Relaxed structures: Fe6Co2PtNi3

Biaxial strain was applied to Fe6Co2PtNi3 in the (001) plane. Positive strain is tensile. Indices refer to the conventional cell of the ordered crystal (Pm). The atoms and the rest of the lattice relaxed, so that the only stress is the imposed one.

Fe6Co2PtNi3 (Pm), -1.2% biaxial strain in the (001) plane, spin-polarized, relaxed in PBE (VASP):
{"group": "Pm", "cell": {"a": 5.695, "b": 3.53, "c": 7.355, "beta": 108.28}, "sites": [["Co", "1b", 0.0076, 0.5, 0.7561], ["Co", "1b", 0.6624, 0.5, 0.9162], ["Fe", "1a", 0.0013, 0, 0.9993], ["Fe", "1a", 0.0148, 0, 0.5058], ["Fe", "1a", 0.3203, 0, 0.3281], ["Fe", "1a", 0.3308, 0, 0.8344], ["Fe", "1a", 0.6645, 0, 0.1536], ["Fe", "1a", 0.6686, 0, 0.6788], ["Ni", "1b", 0.0033, 0.5, 0.247], ["Ni", "1b", 0.3277, 0.5, 0.0805], ["Ni", "1b", 0.3317, 0.5, 0.5846], ["Pt", "1b", 0.6671, 0.5, 0.4156]]}

Fe6Co2PtNi3 (Pm), +1.2% biaxial strain in the (001) plane, spin-polarized, relaxed in PBE (VASP):
{"group": "Pm", "cell": {"a": 5.834, "b": 3.616, "c": 7.092, "beta": 107.75}, "sites": [["Co", "1b", 0.0062, 0.5, 0.7578], ["Co", "1b", 0.6633, 0.5, 0.9152], ["Fe", "1a", 0.005, 0, 0.9995], ["Fe", "1a", 0.0096, 0, 0.5056], ["Fe", "1a", 0.3246, 0, 0.3302], ["Fe", "1a", 0.3296, 0, 0.8335], ["Fe", "1a", 0.6646, 0, 0.6805], ["Fe", "1a", 0.6668, 0, 0.1511], ["Ni", "1b", 0.0053, 0.5, 0.2467], ["Ni", "1b", 0.3289, 0.5, 0.585], ["Ni", "1b", 0.329, 0.5, 0.079], ["Pt", "1b", 0.6672, 0.5, 0.4159]]}

Fe6Co2PtNi3 (Pm), +2.4% biaxial strain in the (001) plane, spin-polarized, relaxed in PBE (VASP):
{"group": "Pm", "cell": {"a": 5.903, "b": 3.659, "c": 6.952, "beta": 107.34}, "sites": [["Co", "1b", 0.0053, 0.5, 0.7587], ["Co", "1b", 0.6639, 0.5, 0.9149], ["Fe", "1a", 0.0064, 0, 0.9992], ["Fe", "1a", 0.0068, 0, 0.5058], ["Fe", "1a", 0.3266, 0, 0.3312], ["Fe", "1a", 0.3295, 0, 0.8331], ["Fe", "1a", 0.6627, 0, 0.6814], ["Fe", "1a", 0.6681, 0, 0.1498], ["Ni", "1b", 0.006, 0.5, 0.2464], ["Ni", "1b", 0.3277, 0.5, 0.5854], ["Ni", "1b", 0.3298, 0.5, 0.0782], ["Pt", "1b", 0.6672, 0.5, 0.4159]]}

Fe6Co2PtNi3 (Pm), +2.4% biaxial strain in the (001) plane, other dimensions held, spin-polarized, relaxed in PBE (VASP):
{"group": "Pm", "cell": {"a": 5.903, "b": 3.659, "c": 7.242, "beta": 108.47}, "sites": [["Co", "1b", 0.0069, 0.5, 0.7575], ["Co", "1b", 0.6627, 0.5, 0.9154], ["Fe", "1a", 0.0044, 0, 0.9994], ["Fe", "1a", 0.01, 0, 0.5053], ["Fe", "1a", 0.3246, 0, 0.3302], ["Fe", "1a", 0.3298, 0, 0.8336], ["Fe", "1a", 0.6647, 0, 0.6799], ["Fe", "1a", 0.6668, 0, 0.152], ["Ni", "1b", 0.0047, 0.5, 0.2469], ["Ni", "1b", 0.3284, 0.5, 0.0794], ["Ni", "1b", 0.3298, 0.5, 0.5846], ["Pt", "1b", 0.6673, 0.5, 0.416]]}
